Relaxed structures: Ga3Al2P4As

A uniaxial stress strained Ga3Al2P4As along [001]. Positive strain is tensile. Indices refer to the conventional cell of the ordered crystal (Cm). The atoms and the rest of the lattice relaxed, so that the only stress is the imposed one.

Ga3Al2P4As (Cm), +1% uniaxial strain along [001], relaxed in PBEsol (VASP):
{"group": "Cm", "cell": {"a": 12.899, "b": 3.88, "c": 9.608, "beta": 119.84}, "sites": [["Al", "2a", 0.1987, 0, 0.7977], ["Al", "2a", 0.499, 0.5, 0.0009], ["As", "2a", 0.401, 0, 0.3512], ["Ga", "2a", 0.1059, 0.5, 0.4005], ["Ga", "2a", 0.2954, 0.5, 0.1918], ["Ga", "2a", 0.401, 0, 0.6067], ["P", "2a", 0.0007, 0, 0.7541], ["P", "2a", 0.0988, 0.5, 0.1492], ["P", "2a", 0.2014, 0, 0.5514], ["P", "2a", 0.2981, 0.5, 0.9466]]}

Ga3Al2P4As (Cm), +2% uniaxial strain along [001], relaxed in PBEsol (VASP):
{"group": "Cm", "cell": {"a": 12.912, "b": 3.873, "c": 9.704, "beta": 120.13}, "sites": [["Al", "2a", 0.1987, 0, 0.7972], ["Al", "2a", 0.499, 0.5, 0.0003], ["As", "2a", 0.4009, 0, 0.3517], ["Ga", "2a", 0.1059, 0.5, 0.3999], ["Ga", "2a", 0.2954, 0.5, 0.1913], ["Ga", "2a", 0.4011, 0, 0.6063], ["P", "2a", 0.0008, 0, 0.7547], ["P", "2a", 0.0988, 0.5, 0.1497], ["P", "2a", 0.2014, 0, 0.5517], ["P", "2a", 0.2981, 0.5, 0.9472]]}

Ga3Al2P4As (Cm), +3% uniaxial strain along [001], relaxed in PBEsol (VASP):
{"group": "Cm", "cell": {"a": 12.927, "b": 3.866, "c": 9.799, "beta": 120.42}, "sites": [["Al", "2a", 0.1988, 0, 0.7967], ["Al", "2a", 0.499, 0.5, 0.9998], ["As", "2a", 0.4009, 0, 0.3521], ["Ga", "2a", 0.1058, 0.5, 0.3994], ["Ga", "2a", 0.2954, 0.5, 0.1909], ["Ga", "2a", 0.4011, 0, 0.6059], ["P", "2a", 0.0009, 0, 0.7552], ["P", "2a", 0.0987, 0.5, 0.1502], ["P", "2a", 0.2013, 0, 0.552], ["P", "2a", 0.2981, 0.5, 0.9478]]}

Ga3Al2P4As (Cm), +3% uniaxial strain along [001], other dimensions held, relaxed in PBEsol (VASP):
{"group": "Cm", "cell": {"a": 12.982, "b": 3.888, "c": 9.799, "beta": 120.28}, "sites": [["Al", "2a", 0.001, 0, 0.9999], ["Al", "2a", 0.3012, 0.5, 0.2029], ["As", "2a", 0.0991, 0.5, 0.6482], ["Ga", "2a", 0.099, 0.5, 0.3938], ["Ga", "2a", 0.2046, 0, 0.8089], ["Ga", "2a", 0.3942, 0, 0.6003], ["P", "2a", 0.2019, 0, 0.0526], ["P", "2a", 0.2986, 0.5, 0.4481], ["P", "2a", 0.4013, 0, 0.8502], ["P", "2a", 0.4991, 0.5, 0.2451]]}
